Relaxed structures: HgGaBr4

Biaxial strain was applied to HgGaBr4 in the (001) plane. Positive strain is tensile. Indices refer to the conventional cell of the ordered crystal (P-1). The atoms and the rest of the lattice relaxed, so that the only stress is the imposed one.

HgGaBr4 (P-1), relaxed in rev-vdW-DF2 (VASP):
{"group": "P-1", "cell": {"a": 6.67, "b": 6.764, "c": 9.807, "alpha": 83.1, "beta": 74.76, "gamma": 61.45}, "sites": [["Br", "2i", 0.101, 0.8305, 0.669], ["Br", "2i", 0.2432, 0.4789, 0.3344], ["Br", "2i", 0.3287, 0.8294, 0.004], ["Br", "2i", 0.4206, 0.1751, 0.6773], ["Ga", "2i", 0.3842, 0.8493, 0.7579], ["Hg", "2i", 0.0524, 0.4978, 0.1201]]}

HgGaBr4 (P-1), +1.5% biaxial strain in the (001) plane, relaxed in HSE06+D3 (VASP):
{"group": "P-1", "cell": {"a": 6.959, "b": 7.123, "c": 9.902, "alpha": 82.96, "beta": 75.0, "gamma": 61.18}, "sites": [["Br", "2i", 0.1376, 0.8007, 0.6726], ["Br", "2i", 0.2461, 0.4465, 0.3231], ["Br", "2i", 0.3252, 0.8246, 0.0086], ["Br", "2i", 0.3932, 0.1656, 0.689], ["Ga", "2i", 0.3815, 0.8488, 0.7681], ["Hg", "2i", 0.0499, 0.4896, 0.1191]]}

HgGaBr4 (P-1), +1.5% biaxial strain in the (001) plane, relaxed in rev-vdW-DF2 (VASP):
{"group": "P-1", "cell": {"a": 6.77, "b": 6.865, "c": 9.743, "alpha": 82.96, "beta": 74.47, "gamma": 61.46}, "sites": [["Br", "2i", 0.1102, 0.8239, 0.6678], ["Br", "2i", 0.2447, 0.4714, 0.3344], ["Br", "2i", 0.3262, 0.8276, 0.0075], ["Br", "2i", 0.4154, 0.1726, 0.6793], ["Ga", "2i", 0.3831, 0.8491, 0.7596], ["Hg", "2i", 0.0534, 0.4969, 0.1203]]}

HgGaBr4 (P-1), +1.5% biaxial strain in the (001) plane, relaxed in r2SCAN+D3(BJ) (VASP):
{"group": "P-1", "cell": {"a": 6.782, "b": 6.862, "c": 9.73, "alpha": 83.04, "beta": 74.63, "gamma": 61.28}, "sites": [["Br", "2i", 0.1184, 0.8178, 0.6685], ["Br", "2i", 0.2434, 0.4681, 0.3312], ["Br", "2i", 0.326, 0.8283, 0.0059], ["Br", "2i", 0.4119, 0.1706, 0.6803], ["Ga", "2i", 0.3849, 0.8484, 0.7598], ["Hg", "2i", 0.0559, 0.4944, 0.1184]]}

HgGaBr4 (P-1), +3% biaxial strain in the (001) plane, relaxed in HSE06+D3 (VASP):
{"group": "P-1", "cell": {"a": 7.062, "b": 7.229, "c": 9.831, "alpha": 82.8, "beta": 74.7, "gamma": 61.18}, "sites": [["Br", "2i", 0.147, 0.7928, 0.6719], ["Br", "2i", 0.2483, 0.4375, 0.3231], ["Br", "2i", 0.3221, 0.8223, 0.0128], ["Br", "2i", 0.3847, 0.1637, 0.6913], ["Ga", "2i", 0.3794, 0.8485, 0.7703], ["Hg", "2i", 0.0538, 0.4876, 0.1184]]}

HgGaBr4 (P-1), +3% biaxial strain in the (001) plane, relaxed in rev-vdW-DF2 (VASP):
{"group": "P-1", "cell": {"a": 6.87, "b": 6.967, "c": 9.674, "alpha": 82.8, "beta": 74.15, "gamma": 61.46}, "sites": [["Br", "2i", 0.1195, 0.8167, 0.6661], ["Br", "2i", 0.246, 0.4632, 0.3347], ["Br", "2i", 0.3233, 0.8253, 0.0107], ["Br", "2i", 0.4089, 0.1708, 0.6813], ["Ga", "2i", 0.3816, 0.8491, 0.7608], ["Hg", "2i", 0.0555, 0.4957, 0.1201]]}

HgGaBr4 (P-1), +3% biaxial strain in the (001) plane, relaxed in r2SCAN+D3(BJ) (VASP):
{"group": "P-1", "cell": {"a": 6.882, "b": 6.964, "c": 9.664, "alpha": 82.84, "beta": 74.3, "gamma": 61.28}, "sites": [["Br", "2i", 0.1276, 0.8106, 0.6668], ["Br", "2i", 0.2453, 0.4585, 0.3313], ["Br", "2i", 0.323, 0.8263, 0.0091], ["Br", "2i", 0.404, 0.17, 0.6822], ["Ga", "2i", 0.3825, 0.8493, 0.761], ["Hg", "2i", 0.0594, 0.4921, 0.1177]]}

HgGaBr4 (P-1), +4.5% biaxial strain in the (001) plane, relaxed in HSE06+D3 (VASP):
{"group": "P-1", "cell": {"a": 7.165, "b": 7.334, "c": 9.743, "alpha": 82.64, "beta": 74.24, "gamma": 61.18}, "sites": [["Br", "2i", 0.1588, 0.7839, 0.6693], ["Br", "2i", 0.2488, 0.4284, 0.3238], ["Br", "2i", 0.318, 0.8193, 0.0169], ["Br", "2i", 0.3778, 0.1613, 0.6936], ["Ga", "2i", 0.3777, 0.8479, 0.7718], ["Hg", "2i", 0.0574, 0.4855, 0.1177]]}

HgGaBr4 (P-1), +4.5% biaxial strain in the (001) plane, relaxed in rev-vdW-DF2 (VASP):
{"group": "P-1", "cell": {"a": 6.97, "b": 7.068, "c": 9.608, "alpha": 82.61, "beta": 73.76, "gamma": 61.46}, "sites": [["Br", "2i", 0.1302, 0.8085, 0.6641], ["Br", "2i", 0.2468, 0.4541, 0.335], ["Br", "2i", 0.3196, 0.8228, 0.0145], ["Br", "2i", 0.4017, 0.1692, 0.6835], ["Ga", "2i", 0.3801, 0.849, 0.7625], ["Hg", "2i", 0.0573, 0.4939, 0.1199]]}

HgGaBr4 (P-1), +4.5% biaxial strain in the (001) plane, relaxed in r2SCAN+D3(BJ) (VASP):
{"group": "P-1", "cell": {"a": 6.982, "b": 7.065, "c": 9.6, "alpha": 82.69, "beta": 73.86, "gamma": 61.28}, "sites": [["Br", "2i", 0.139, 0.8006, 0.6652], ["Br", "2i", 0.2455, 0.4502, 0.3316], ["Br", "2i", 0.3194, 0.8233, 0.0129], ["Br", "2i", 0.3963, 0.1673, 0.6846], ["Ga", "2i", 0.3814, 0.8478, 0.7628], ["Hg", "2i", 0.061, 0.4906, 0.1174]]}

HgGaBr4 (P-1), +4.5% biaxial strain in the (001) plane, other dimensions held, relaxed in HSE06+D3 (VASP):
{"group": "P-1", "cell": {"a": 7.165, "b": 7.334, "c": 9.975, "alpha": 82.83, "beta": 74.79, "gamma": 61.18}, "sites": [["Br", "2i", 0.1584, 0.7825, 0.6753], ["Br", "2i", 0.2488, 0.4274, 0.3181], ["Br", "2i", 0.3215, 0.8216, 0.0131], ["Br", "2i", 0.3754, 0.1626, 0.6956], ["Ga", "2i", 0.3783, 0.8489, 0.7741], ["Hg", "2i", 0.0564, 0.4839, 0.116]]}

HgGaBr4 (P-1), +4.5% biaxial strain in the (001) plane, other dimensions held, relaxed in rev-vdW-DF2 (VASP):
{"group": "P-1", "cell": {"a": 6.97, "b": 7.068, "c": 9.838, "alpha": 82.83, "beta": 74.12, "gamma": 61.46}, "sites": [["Br", "2i", 0.1321, 0.8054, 0.6693], ["Br", "2i", 0.2447, 0.4545, 0.3297], ["Br", "2i", 0.3223, 0.8241, 0.0108], ["Br", "2i", 0.4002, 0.1691, 0.6852], ["Ga", "2i", 0.3821, 0.8483, 0.765], ["Hg", "2i", 0.0534, 0.4936, 0.1191]]}

HgGaBr4 (P-1), +4.5% biaxial strain in the (001) plane, other dimensions held, relaxed in r2SCAN+D3(BJ) (VASP):
{"group": "P-1", "cell": {"a": 6.982, "b": 7.065, "c": 9.827, "alpha": 82.89, "beta": 74.31, "gamma": 61.28}, "sites": [["Br", "2i", 0.1404, 0.7973, 0.6707], ["Br", "2i", 0.2441, 0.4504, 0.3263], ["Br", "2i", 0.3221, 0.8242, 0.0096], ["Br", "2i", 0.3942, 0.1669, 0.6866], ["Ga", "2i", 0.383, 0.8468, 0.7656], ["Hg", "2i", 0.0571, 0.4908, 0.1167]]}
